Relaxed structures: Y3GaS6

In Y3GaS6, one Ga atom in 4 was replaced by Zn or Sn. All runs used one cell of 40 atoms, in which the atoms and the lattice relaxed.

Y3GaS6 (Cmc21), relaxed in r2SCAN:
{"group": "Cmc2_1", "cell": {"a": 10.695, "b": 13.287, "c": 6.451}, "sites": [["Ga", "4a", 0, 0.2995, 0.6255], ["S", "4a", 0, 0.2832, 0.2763], ["S", "4a", 0, 0.459, 0.7695], ["S", "8b", 0.1626, 0.03, 0.2933], ["S", "8b", 0.1647, 0.2331, 0.803], ["Y", "4a", 0, 0.0984, 0.0005], ["Y", "8b", 0.185, 0.4002, 0.088]]}

Y3GaS6 (Cmc21), relaxed in r2SCAN+D3(BJ)-ATM:
{"group": "Cmc2_1", "cell": {"a": 10.655, "b": 13.219, "c": 6.427}, "sites": [["Ga", "4a", 0, 0.2992, 0.6254], ["S", "4a", 0, 0.2825, 0.2759], ["S", "4a", 0, 0.4594, 0.7696], ["S", "8b", 0.1626, 0.0307, 0.293], ["S", "8b", 0.1654, 0.2332, 0.8033], ["Y", "4a", 0, 0.0984, 0.9996], ["Y", "8b", 0.1847, 0.4005, 0.0886]]}

Zn substituting for Ga in Y3GaS6 (Cmc21), 1 in 4, relaxed in r2SCAN:
40
Lattice="-5.3288 -6.6592 -6.4426 -5.3288 6.6586 -6.442 5.3288 6.6586 -6.442" pbc="T T T"
Ga -5.329 2.668 -15.289
S -3.586 7.024 -14.22
S -7.088 3.546 -14.145
S -3.57 3.546 -14.145
S -1.761 10.201 -14.149
Y -5.329 5.337 -12.868
Y 0 12.002 -12.874
Y -7.267 1.314 -12.318
Y -3.391 1.314 -12.318
Y -1.983 8.005 -12.308
Ga 0 4.002 -12.076
S 0 6.12 -11.15
S -5.329 -0.508 -11.129
S -5.329 2.92 -11.101
S 0 9.571 -11.099
S -8.937 -0.363 -10.99
S -1.721 -0.363 -10.99
S -1.774 3.114 -10.96
S -3.599 6.273 -10.99
Y 0 1.373 -9.625
Y -7.273 -1.348 -9.142
Y -3.385 -1.348 -9.142
Y -1.947 5.304 -9.107
Y 1.947 5.304 -9.107
Ga -5.329 2.647 -8.852
S -5.329 -2.901 -7.882
S -5.329 0.547 -7.904
S 0 3.746 -7.947
S 0 7.2 -7.937
S -1.743 0.365 -7.778
S -3.588 7.026 -7.77
S 3.588 7.026 -7.77
S -3.568 3.543 -7.707
Y -3.346 1.347 -5.866
Zn 0 3.998 -5.669
S -3.554 -3.545 -4.518
S -1.73 -0.386 -4.548
S -1.785 3.095 -4.447
S 1.785 3.095 -4.447
Y 0 1.346 -3.21

Zn substituting for Ga in Y3GaS6 (Cmc21), 1 in 4, relaxed in PBEsol:
40
Lattice="-5.2466 -6.5408 -6.4135 -5.2466 6.5378 -6.4104 5.2466 6.5378 -6.4104" pbc="T T T"
Ga -5.247 2.629 -15.23
S -3.533 6.947 -14.163
S -7.005 3.476 -14.058
S -3.488 3.476 -14.058
S -1.761 10.012 -14.063
Y -5.247 5.259 -12.848
Y -7.16 1.262 -12.245
Y -3.333 1.262 -12.245
Y -1.95 7.833 -12.23
Ga 0 3.919 -12.029
S -5.247 -0.494 -11.058
S -5.247 2.883 -11.069
S 0 6.032 -11.078
S 0 9.424 -11.069
S -8.804 -0.41 -10.95
S -1.689 -0.41 -10.95
S -1.776 3.061 -10.891
S -3.549 6.109 -10.947
Y 0 1.322 -9.616
Y -7.164 -1.297 -9.074
Y -3.329 -1.297 -9.074
Y -1.917 5.235 -9.041
Y 1.917 5.235 -9.041
Ga -5.247 2.606 -8.818
S -5.247 -2.876 -7.867
S 0 3.653 -7.915
S 0 7.046 -7.882
S -1.714 0.409 -7.752
S -5.247 0.509 -7.849
S -3.486 3.474 -7.652
S -3.538 6.952 -7.748
S 3.538 6.952 -7.748
Y -5.247 5.267 -6.437
Y -3.297 1.295 -5.819
Zn 0 3.905 -5.646
S -3.471 -3.477 -4.48
S -1.697 -0.429 -4.536
S -1.785 3.048 -4.415
S 1.785 3.048 -4.415
Y 0 1.308 -3.235

Zn substituting for Ga in Y3GaS6 (Cmc21), 1 in 4, relaxed in r2SCAN+D3(BJ)-ATM:
40
Lattice="-5.3062 -6.625 -6.4247 -5.3062 6.6227 -6.4224 5.3062 6.6227 -6.4224" pbc="T T T"
Ga -5.306 2.655 -15.247
S -3.57 6.996 -14.179
S -7.064 3.523 -14.102
S -3.548 3.523 -14.102
S -1.76 10.144 -14.106
Y -5.306 5.308 -12.837
Y 0 11.938 -12.841
Y -7.235 1.302 -12.278
Y -3.377 1.302 -12.278
Y -1.973 7.957 -12.267
Ga 0 3.977 -12.042
S -5.306 -0.505 -11.095
S -5.306 2.912 -11.07
S 0 6.091 -11.117
S 0 9.529 -11.068
S -8.899 -0.375 -10.96
S -1.713 -0.375 -10.96
S -3.584 6.226 -10.958
S -1.773 3.098 -10.926
Y 0 1.361 -9.604
Y -7.24 -1.337 -9.111
Y -3.372 -1.337 -9.111
Y -1.937 5.281 -9.074
Y 1.937 5.281 -9.074
Ga -5.306 2.636 -8.828
S -5.306 -2.895 -7.86
S -5.306 0.539 -7.88
S 0 3.717 -7.922
S 0 7.156 -7.913
S -1.736 0.373 -7.757
S -3.546 3.522 -7.683
S -3.573 7.001 -7.748
S 3.573 7.001 -7.748
Y -3.334 1.335 -5.845
Zn 0 3.971 -5.652
S -3.533 -3.525 -4.504
S -1.722 -0.397 -4.536
S -1.784 3.08 -4.433
S 1.784 3.08 -4.433
Y 0 1.337 -3.209

Sn substituting for Ga in Y3GaS6 (Cmc21), 1 in 4, spin-polarized, relaxed in r2SCAN:
40
Lattice="-5.343 -6.6996 -6.563 -5.343 6.6164 -6.4777 5.343 6.6164 -6.4777" pbc="T T T"
Ga -5.343 2.539 -15.451
S -7.083 3.452 -14.294
S -3.603 3.452 -14.294
S -3.61 6.977 -14.345
S -1.763 10.131 -14.25
Y -5.343 5.264 -13.002
Y 0 11.913 -12.952
Y -7.317 1.258 -12.451
Y -3.369 1.258 -12.451
Y -1.971 7.912 -12.415
Ga 0 3.916 -12.214
S 0 6.036 -11.263
S -5.343 2.852 -11.201
S 0 9.444 -11.151
S -8.933 -0.504 -11.14
S -1.753 -0.504 -11.14
S -1.781 3.022 -11.117
S -3.624 6.202 -11.098
S -5.343 -0.426 -11.048
Y 0 1.215 -9.837
Y -7.335 -1.364 -9.167
Y -3.351 -1.364 -9.167
Y -1.99 5.26 -9.228
Y 1.99 5.26 -9.228
Ga -5.343 2.622 -8.936
S 0 3.598 -8.33
S -5.343 -2.92 -7.991
S -1.733 0.361 -7.868
S -5.343 0.535 -7.939
S 0 7.097 -7.946
S -3.58 3.515 -7.773
S -3.585 6.984 -7.818
S 3.585 6.984 -7.818
Y -3.372 1.296 -5.937
Sn 0 4.057 -5.774
S -3.562 -3.595 -4.639
S -1.719 -0.414 -4.62
S -1.813 3.041 -4.408
S 1.813 3.041 -4.408
Y 0 1.266 -3.203

Sn substituting for Ga in Y3GaS6 (Cmc21), 1 in 4, spin-polarized, relaxed in PBEsol:
40
Lattice="-5.2802 -6.6022 -6.4884 -5.2802 6.5226 -6.4064 5.2802 6.5226 -6.4064" pbc="T T T"
Ga -5.28 2.515 -15.285
S -3.571 6.903 -14.196
S -7.025 3.4 -14.117
S -3.536 3.4 -14.117
S -1.766 9.982 -14.079
Y -5.28 5.198 -12.885
Y -7.222 1.228 -12.298
Y -3.338 1.228 -12.298
Y -1.944 7.792 -12.266
Ga 0 3.853 -12.079
S -5.28 2.837 -11.107
S 0 5.977 -11.124
S 0 9.338 -11.056
S -8.827 -0.522 -11.026
S -1.734 -0.522 -11.026
S -1.783 2.986 -10.963
S -3.585 6.095 -10.983
S -5.28 -0.387 -10.918
Y 0 1.181 -9.755
Y -7.237 -1.331 -9.055
Y -3.323 -1.331 -9.055
Y -1.96 5.206 -9.113
Y 1.96 5.206 -9.113
Ga -5.28 2.59 -8.846
S 0 3.531 -8.252
S -5.28 -2.909 -7.925
S -1.709 0.38 -7.79
S -5.28 0.498 -7.845
S 0 6.971 -7.846
S -3.514 3.459 -7.672
S -3.545 6.906 -7.736
S 3.545 6.906 -7.736
Y -5.28 5.222 -6.428
Y -3.336 1.269 -5.86
Sn 0 3.998 -5.725
S -3.497 -3.537 -4.556
S -1.695 -0.427 -4.576
S -1.816 3.003 -4.34
S 1.816 3.003 -4.34
Y 0 1.246 -3.19

Sn substituting for Ga in Y3GaS6 (Cmc21), 1 in 4, spin-polarized, relaxed in r2SCAN+D3(BJ)-ATM:
40
Lattice="-5.3219 -6.6697 -6.5411 -5.3219 6.5779 -6.4469 5.3219 6.5779 -6.4469" pbc="T T T"
Ga -5.322 2.517 -15.389
S -3.595 6.939 -14.285
S -7.061 3.422 -14.234
S -3.583 3.422 -14.234
S -1.761 10.068 -14.185
Y -5.322 5.227 -12.95
Y 0 11.842 -12.898
Y -7.285 1.239 -12.394
Y -3.359 1.239 -12.394
Y -1.963 7.862 -12.356
Ga 0 3.882 -12.161
S -5.322 2.843 -11.159
S 0 6 -11.21
S -8.897 -0.522 -11.098
S -1.747 -0.522 -11.098
S -1.781 2.999 -11.063
S 0 9.396 -11.103
S -5.322 -0.418 -10.996
S -3.61 6.154 -11.048
Y 0 1.194 -9.805
Y -1.977 5.231 -9.18
Y 1.977 5.231 -9.18
Y -7.3 -1.36 -9.126
Y -3.343 -1.36 -9.126
Ga -5.322 2.606 -8.901
S 0 3.556 -8.288
S -5.322 -2.924 -7.961
S -5.322 0.521 -7.904
S 0 7.046 -7.907
S -1.727 0.361 -7.838
S -3.569 6.953 -7.783
S 3.569 6.953 -7.783
S -3.56 3.49 -7.738
Y -3.359 1.284 -5.909
Sn 0 4.043 -5.758
S -3.541 -3.579 -4.616
S -1.712 -0.423 -4.601
S -1.808 3.029 -4.395
S 1.808 3.029 -4.395
Y 0 1.26 -3.198
